Relaxed structures: ZnGa2SnO6

A uniaxial stress strained ZnGa2SnO6 along [11-20]. Positive strain is tensile. The atoms and the rest of the lattice relaxed, so that the only stress is the imposed one.

ZnGa2SnO6 (R3), +1% uniaxial strain along [11-20], relaxed in HSE06 (VASP):
10
Lattice="2.5987 -4.5752 -1.4665 0.0044 -4.5827 2.9635 -2.5902 -4.5703 -1.4666" pbc="T T T"
O 0.864 -7.551 -1.622
Zn -2.583 -4.583 -1.457
O -0.668 -5.283 -1.361
Ga 0.014 -10.731 0.014
Sn 0.005 -6.734 0.018
Ga -0.002 -3.844 0.004
O -1.859 -7.539 0.099
O 1.547 -5.292 0.121
O -0.861 -5.286 1.28
O 1.009 -7.551 1.57

ZnGa2SnO6 (R3), +1% uniaxial strain along [11-20], relaxed in PBEsol (VASP):
10
Lattice="2.6054 -4.5674 -1.4718 0.0042 -4.5737 2.9702 -2.5972 -4.5627 -1.4719" pbc="T T T"
O 0.864 -7.543 -1.644
Zn -2.59 -4.581 -1.463
O -0.68 -5.265 -1.367
Ga 0.013 -10.707 0.011
Sn 0.004 -6.733 0.017
Ga -0.001 -3.837 0.003
O -1.876 -7.532 0.108
O 1.555 -5.273 0.112
O -0.86 -5.268 1.289
O 1.028 -7.542 1.577

ZnGa2SnO6 (R3), +1% uniaxial strain along [11-20], relaxed in r2SCAN (VASP):
10
Lattice="2.6026 -4.5729 -1.4688 0.0055 -4.5792 2.9667 -2.5937 -4.5674 -1.47" pbc="T T T"
O 0.866 -7.547 -1.635
Zn -2.584 -4.582 -1.459
O -0.674 -5.273 -1.365
Ga 0.013 -10.729 0.011
Sn 0.005 -6.735 0.017
Ga -0.001 -3.849 0.003
O -1.869 -7.535 0.102
O 1.552 -5.281 0.115
O -0.86 -5.276 1.286
O 1.021 -7.545 1.575

ZnGa2SnO6 (R3), +2% uniaxial strain along [11-20], relaxed in HSE06 (VASP):
10
Lattice="2.6294 -4.5663 -1.4506 0.0095 -4.5804 2.9614 -2.6109 -4.5555 -1.4509" pbc="T T T"
O 0.877 -7.541 -1.602
Zn -2.597 -4.572 -1.432
O -0.665 -5.269 -1.344
Ga 0.03 -10.709 0.027
Sn 0.01 -6.722 0.036
Ga -0.003 -3.832 0.008
O -1.867 -7.517 0.114
O 1.567 -5.288 0.132
O -0.862 -5.275 1.29
O 1.021 -7.54 1.581

ZnGa2SnO6 (R3), +2% uniaxial strain along [11-20], relaxed in PBEsol (VASP):
10
Lattice="2.6358 -4.5576 -1.4572 0.009 -4.5695 2.9669 -2.6183 -4.5475 -1.4575" pbc="T T T"
O 0.877 -7.53 -1.626
O -0.678 -5.251 -1.351
Zn -2.605 -4.57 -1.44
Ga 0.028 -10.682 0.022
Sn 0.01 -6.72 0.032
Ga -0.003 -3.824 0.007
O -1.884 -7.509 0.121
O 1.574 -5.267 0.122
O -0.862 -5.256 1.298
O 1.041 -7.529 1.586

ZnGa2SnO6 (R3), +2% uniaxial strain along [11-20], relaxed in r2SCAN (VASP):
10
Lattice="2.633 -4.5629 -1.4549 0.0102 -4.5747 2.9639 -2.6148 -4.5521 -1.4562" pbc="T T T"
O 0.879 -7.535 -1.617
O -0.672 -5.258 -1.35
Zn -2.599 -4.572 -1.438
Ga 0.028 -10.704 0.022
Sn 0.01 -6.722 0.033
Ga -0.003 -3.835 0.007
O -1.877 -7.512 0.114
O 1.571 -5.275 0.125
O -0.862 -5.264 1.294
O 1.034 -7.532 1.584

ZnGa2SnO6 (R3), +3% uniaxial strain along [11-20], relaxed in HSE06 (VASP):
10
Lattice="2.6607 -4.5582 -1.4346 0.0155 -4.5789 2.9604 -2.6309 -4.5408 -1.4353" pbc="T T T"
O 0.89 -7.531 -1.582
Zn -2.611 -4.562 -1.408
O -0.66 -5.257 -1.326
Ga 0.048 -10.687 0.042
Ga -0.005 -3.82 0.013
O -1.874 -7.496 0.129
Sn 0.018 -6.711 0.054
O 1.59 -5.286 0.144
O -0.861 -5.264 1.3
O 1.032 -7.531 1.592

ZnGa2SnO6 (R3), +3% uniaxial strain along [11-20], relaxed in PBEsol (VASP):
10
Lattice="2.667 -4.549 -1.4437 0.0147 -4.5655 2.9641 -2.6386 -4.5326 -1.4443" pbc="T T T"
O 0.891 -7.519 -1.609
Zn -2.618 -4.559 -1.419
O -0.675 -5.238 -1.337
Ga 0.044 -10.658 0.032
Sn 0.016 -6.707 0.047
Ga -0.004 -3.811 0.01
O -1.891 -7.487 0.132
O 1.595 -5.263 0.13
O -0.862 -5.244 1.305
O 1.054 -7.518 1.594

ZnGa2SnO6 (R3), +3% uniaxial strain along [11-20], relaxed in r2SCAN (VASP):
10
Lattice="2.6647 -4.5539 -1.4416 0.0162 -4.5702 2.9618 -2.6346 -4.5363 -1.4429" pbc="T T T"
O 0.893 -7.522 -1.6
Zn -2.612 -4.567 -1.418
O -0.668 -5.243 -1.336
Ga 0.046 -10.68 0.033
Sn 0.018 -6.707 0.047
Ga -0.004 -3.819 0.011
O -1.884 -7.488 0.127
O 1.593 -5.269 0.134
O -0.862 -5.25 1.302
O 1.046 -7.518 1.593

ZnGa2SnO6 (R3), +3% uniaxial strain along [11-20], other dimensions held, relaxed in HSE06 (VASP):
10
Lattice="2.6458 -4.5854 -1.4831 0 -4.5854 2.9662 -2.6458 -4.5854 -1.4831" pbc="T T T"
O 0.867 -7.572 -1.642
Zn -2.633 -4.603 -1.466
O -0.681 -5.302 -1.382
Ga 0.012 -10.747 -0.019
Sn -0.004 -6.745 0.006
Ga -0.012 -3.839 -0.002
O -1.896 -7.549 0.083
O 1.571 -5.312 0.108
O -0.877 -5.295 1.272
O 1.007 -7.567 1.56

ZnGa2SnO6 (R3), +3% uniaxial strain along [11-20], other dimensions held, relaxed in PBEsol (VASP):
10
Lattice="2.6528 -4.5784 -1.487 0 -4.5784 2.974 -2.6528 -4.5784 -1.487" pbc="T T T"
O 0.867 -7.567 -1.662
Zn -2.64 -4.599 -1.471
O -0.694 -5.284 -1.386
Ga 0.01 -10.727 -0.018
Sn -0.004 -6.745 0.007
Ga -0.01 -3.833 -0.003
O -1.913 -7.544 0.093
O 1.578 -5.294 0.1
O -0.877 -5.28 1.284
O 1.03 -7.56 1.569

ZnGa2SnO6 (R3), +3% uniaxial strain along [11-20], other dimensions held, relaxed in r2SCAN (VASP):
10
Lattice="2.6496 -4.5829 -1.4852 0 -4.5829 2.9704 -2.6496 -4.5829 -1.4852" pbc="T T T"
O 0.868 -7.57 -1.653
Zn -2.634 -4.605 -1.469
O -0.688 -5.291 -1.385
Ga 0.01 -10.748 -0.019
Sn -0.004 -6.746 0.006
Ga -0.01 -3.843 -0.002
O -1.907 -7.545 0.087
O 1.574 -5.3 0.103
O -0.878 -5.286 1.28
O 1.02 -7.561 1.566
